Relaxed structures: ScGaGeSiO7

Biaxial strain was applied to ScGaGeSiO7 in the (001) plane. Positive strain is tensile. Indices refer to the conventional cell of the ordered crystal (P1). The atoms and the rest of the lattice relaxed, so that the only stress is the imposed one.

ScGaGeSiO7 (P1), -1% biaxial strain in the (001) plane, relaxed in r2SCAN:
11
Lattice="-4.7585 0.0014 -0.0149 0.6419 -5.0879 0.0256 0.5641 1.6097 5.0518" pbc="T T T"
O -1.942 -4.851 0.289
O -0.784 -1.818 0.268
Si -1.691 -0.772 1.127
Sc -4.088 -3.075 1.503
O -0.702 0.168 2.038
O -2.764 -1.573 2.071
O -2.801 -3.926 3.046
O -0.375 -2.171 3.09
Ga 0.505 -0.48 3.531
Ge -1.933 -2.597 3.787
O -2.925 -1.375 4.583

ScGaGeSiO7 (P1), -1% biaxial strain in the (001) plane, relaxed in PBEsol:
11
Lattice="-4.7657 0 -0.0072 0.6414 -5.0956 0.0144 0.5572 1.6224 5.0517" pbc="T T T"
O -1.957 -4.874 0.276
O -0.774 -1.833 0.278
Si -1.69 -0.778 1.131
Sc -4.104 -3.075 1.503
O -0.709 0.186 2.041
O -2.772 -1.581 2.085
O -2.817 -3.927 3.02
O -0.373 -2.164 3.076
Ga 0.5 -0.469 3.53
Ge -1.949 -2.586 3.769
O -2.933 -1.361 4.596

ScGaGeSiO7 (P1), -2% biaxial strain in the (001) plane, relaxed in r2SCAN:
11
Lattice="-4.7104 0.0013 -0.0247 0.6354 -5.0365 0.0452 0.5692 1.5745 5.0913" pbc="T T T"
O -1.931 -4.78 0.325
O -0.784 -1.805 0.27
Si -1.683 -0.767 1.14
Sc -4.029 -3.06 1.5
O -2.751 -1.555 2.087
O -0.691 0.157 2.056
O -2.757 -3.904 3.08
O -0.358 -2.175 3.12
Ga 0.506 -0.493 3.56
Ge -1.895 -2.596 3.841
O -2.877 -1.361 4.613

ScGaGeSiO7 (P1), -2% biaxial strain in the (001) plane, relaxed in PBEsol:
11
Lattice="-4.7175 -0.0001 -0.0135 0.6348 -5.0441 0.0293 0.5585 1.5916 5.0886" pbc="T T T"
O -1.957 -4.81 0.304
O -0.773 -1.819 0.281
Si -1.684 -0.77 1.141
Sc -4.045 -3.057 1.5
O -2.751 -1.567 2.105
O -0.702 0.178 2.058
O -2.773 -3.904 3.047
O -0.353 -2.167 3.108
Ga 0.496 -0.476 3.561
Ge -1.917 -2.576 3.812
O -2.884 -1.338 4.625

ScGaGeSiO7 (P1), -3% biaxial strain in the (001) plane, relaxed in r2SCAN:
11
Lattice="-4.6624 0.0013 -0.0358 0.6289 -4.9852 0.0681 0.576 1.5356 5.1332" pbc="T T T"
O -0.785 -1.79 0.269
O -1.92 -4.704 0.368
Si -1.673 -0.761 1.153
Sc -3.968 -3.047 1.498
O -2.74 -1.538 2.099
O -0.679 0.143 2.076
O -2.712 -3.884 3.12
O -0.342 -2.183 3.153
Ga 0.51 -0.51 3.59
Ge -1.853 -2.6 3.906
O -2.828 -1.351 4.645

ScGaGeSiO7 (P1), -3% biaxial strain in the (001) plane, relaxed in PBEsol:
11
Lattice="-4.6693 -0.0001 -0.0198 0.6282 -4.9926 0.0454 0.5598 1.5593 5.1263" pbc="T T T"
O -1.96 -4.744 0.337
O -0.772 -1.803 0.283
Si -1.678 -0.763 1.152
Sc -3.984 -3.042 1.497
O -2.729 -1.555 2.126
O -0.696 0.169 2.074
O -2.73 -3.882 3.076
O -0.332 -2.171 3.143
Ga 0.491 -0.484 3.593
Ge -1.885 -2.568 3.858
O -2.836 -1.316 4.655

ScGaGeSiO7 (P1), -3% biaxial strain in the (001) plane, other dimensions held, relaxed in r2SCAN:
11
Lattice="-4.6625 0.0013 -0.0071 0.629 -4.9851 0.0093 0.5449 1.5918 5.0129" pbc="T T T"
O -1.986 -4.737 0.31
O -0.784 -1.784 0.253
Si -1.682 -0.753 1.112
Sc -3.988 -3.031 1.458
O -0.704 0.164 2.029
O -2.711 -1.55 2.079
O -2.716 -3.859 2.989
O -0.325 -2.159 3.083
Ga 0.48 -0.458 3.495
Ge -1.904 -2.517 3.733
O -2.826 -1.261 4.54

ScGaGeSiO7 (P1), -3% biaxial strain in the (001) plane, other dimensions held, relaxed in PBEsol:
11
Lattice="-4.6695 0 0.0001 0.6285 -4.9927 0 0.5384 1.6029 5.0145" pbc="T T T"
O -2.003 -4.756 0.304
O -0.776 -1.799 0.262
Si -1.683 -0.758 1.116
Sc -4.002 -3.032 1.458
O -0.712 0.181 2.033
O -2.724 -1.554 2.09
O -2.728 -3.861 2.966
O -0.324 -2.156 3.073
Ga 0.477 -0.45 3.495
Ge -1.916 -2.511 3.723
O -2.829 -1.246 4.553
